Relaxed structures: YTaO4

The amount of Hf in YTaO4 was varied, by putting it in place of one Y atom in cells of 48 and 24 atoms. In each cell the atoms and the lattice relaxed.

Hf substituting for Y in YTaO4 (P2/c), 12.5% Hf, relaxed in PBEsol (VASP):
{"group": "C2", "cell": {"a": 13.736, "b": 10.799, "c": 10.175, "beta": 130.52}, "sites": [["Hf", "2a", 0, 0.7403, 0], ["O", "4c", 0.0664, 0.5893, 0.1839], ["O", "4c", 0.0749, 0.5875, 0.7012], ["O", "4c", 0.0773, 0.0844, 0.2004], ["O", "4c", 0.0785, 0.0866, 0.705], ["O", "4c", 0.1156, 0.9013, 0.9898], ["O", "4c", 0.1209, 0.8338, 0.2505], ["O", "4c", 0.1225, 0.9074, 0.4842], ["O", "4c", 0.1226, 0.4049, 0.9887], ["O", "4c", 0.1233, 0.406, 0.4894], ["O", "4c", 0.1287, 0.3465, 0.7622], ["O", "4c", 0.1295, 0.3463, 0.2622], ["O", "4c", 0.1298, 0.8457, 0.7636], ["O", "4c", 0.1669, 0.6711, 0.0524], ["O", "4c", 0.1745, 0.1615, 0.0453], ["O", "4c", 0.1748, 0.6645, 0.5509], ["O", "4c", 0.1751, 0.1635, 0.5512], ["Ta", "4c", 0.0002, 0.4727, 0.249], ["Ta", "4c", 0.0015, 0.9729, 0.7531], ["Ta", "4c", 0.2486, 0.7772, 0.4975], ["Ta", "4c", 0.2489, 0.7775, 0], ["Y", "2a", 0, 0.2417, 0], ["Y", "2b", 0, 0.242, 0.5], ["Y", "2b", 0, 0.7425, 0.5], ["Y", "4c", 0.2484, 0.5087, 0.2494], ["Y", "4c", 0.2487, 0.5075, 0.7504]]}

Hf substituting for Y in YTaO4 (P2/c), 25% Hf, spin-polarized, relaxed in PBEsol (VASP) (doubtful):
24
Lattice="4.3207 0 5.3149 -5.056 5.3451 -0.1196 -5.056 -5.3451 -0.1196" pbc="T T T"
O -7.639 -0.406 -0.167
O -2.591 -0.286 -0.026
O -5.199 -2.176 0.341
O -5.074 3.023 0.348
Ta -3.976 -0.965 1.209
Y -6.488 1.431 1.172
Y -1.464 1.431 1.246
Ta -3.976 4.285 1.209
O -2.753 -2.176 2.077
O -2.877 3.023 2.07
O -5.361 -0.286 2.444
O -3.024 -5.018 2.561
O -0.313 -0.406 2.585
O -2.849 0.214 2.741
O -0.417 2.279 3.053
O -0.52 -3.026 3.196
Ta -4.32 1.061 3.789
Hf -1.816 -1.437 3.867
Ta 0.689 1.061 3.944
Y -1.816 3.922 3.867
O -3.111 -3.026 4.537
O -3.214 2.279 4.68
O -0.782 0.214 4.992
O -0.607 -5.018 5.172

Hf substituting for Y in YTaO4 (P2/c), 25% Hf, spin-polarized, relaxed in r2SCAN (VASP):
24
Lattice="4.3682 0 5.3922 -5.0752 5.3585 -0.1508 -5.0752 -5.3585 -0.1508" pbc="T T T"
O -7.67 -0.428 -0.21
O -4.94 -5.036 -0.145
O -2.613 -0.28 -0.058
O -5.294 -2.156 0.268
O -5.091 3.04 0.311
Ta -3.983 -1.025 1.197
Y -6.493 1.429 1.162
Y -1.473 1.429 1.232
Ta -3.983 4.263 1.197
O -2.672 -2.156 2.127
O -2.876 3.04 2.083
O -3.026 -5.036 2.54
O -5.353 -0.28 2.452
O -0.296 -0.428 2.605
O -2.869 0.276 2.763
O -0.364 2.281 3.039
O -0.454 -3.057 3.221
Ta -4.317 1.057 3.841
Hf -1.799 -1.422 3.893
Ta 0.719 1.057 3.945
Y -1.799 3.928 3.893
O -3.144 -3.057 4.565
O -3.235 2.281 4.748
O -0.729 0.276 5.024
